Relaxed structures: SnPtSe4

In SnPtSe4, one Se atom in 16 (next to 3 Pt) was replaced by N, P or Cl. All runs used one cell of 24 atoms, in which the atoms and the lattice relaxed.

N substituting for Se (next to 3 Pt) in SnPtSe4 (P-3m1), 1 in 16, relaxed in PBE+D3(BJ) (VASP):
{"group": "P3m1", "cell": {"a": 7.533, "c": 10.704}, "sites": [["N", "1a", 0, 0, 0.0712], ["Pt", "1b", "1/3", "2/3", 0.0032], ["Pt", "3d", 0.3154, 0.1577, 0.008], ["Se", "1a", 0, 0, 0.6521], ["Se", "1c", "2/3", "1/3", 0.3491], ["Se", "1c", "2/3", "1/3", 0.9031], ["Se", "3d", 0.0035, 0.5018, 0.1253], ["Se", "3d", 0.0047, 0.5023, 0.6487], ["Se", "3d", 0.1619, 0.3238, 0.3445], ["Se", "3d", 0.1669, 0.3338, 0.884], ["Sn", "1b", "1/3", "2/3", 0.4888], ["Sn", "3d", 0.3331, 0.1666, 0.5003]]}

P substituting for Se (next to 3 Pt) in SnPtSe4 (P-3m1), 1 in 16, relaxed in PBE+D3(BJ) (VASP):
{"group": "P3m1", "cell": {"a": 7.636, "c": 10.479}, "sites": [["P", "1a", 0, 0, 0.1047], ["Pt", "1b", "1/3", "2/3", 0.0051], ["Pt", "3d", 0.3286, 0.1643, 0.0072], ["Se", "1a", 0, 0, 0.6522], ["Se", "1c", "2/3", "1/3", 0.3469], ["Se", "1c", "2/3", "1/3", 0.8803], ["Se", "3d", 0.0057, 0.5029, 0.6491], ["Se", "3d", 0.1621, 0.3242, 0.341], ["Se", "3d", 0.1658, 0.3316, 0.8871], ["Se", "3d", 0.5002, 0.0004, 0.1239], ["Sn", "1b", "1/3", "2/3", 0.4876], ["Sn", "3d", 0.3333, 0.1666, 0.4994]]}

Cl substituting for Se (next to 3 Pt) in SnPtSe4 (P-3m1), 1 in 16, relaxed in PBE+D3(BJ) (VASP):
{"group": "P3m1", "cell": {"a": 7.624, "c": 10.714}, "sites": [["Cl", "1a", 0, 0, 0.1137], ["Pt", "1b", "1/3", "2/3", 0.9974], ["Pt", "3d", 0.3383, 0.1691, 0.9945], ["Se", "1a", 0, 0, 0.6528], ["Se", "1c", "2/3", "1/3", 0.3525], ["Se", "1c", "2/3", "1/3", 0.8823], ["Se", "3d", 0.1665, 0.333, 0.3533], ["Se", "3d", 0.1675, 0.3349, 0.878], ["Se", "3d", 0.5001, 0.0002, 0.1151], ["Se", "3d", 0.503, 0.0061, 0.6553], ["Sn", "1b", "1/3", "2/3", 0.5048], ["Sn", "3d", 0.3334, 0.1667, 0.5026]]}
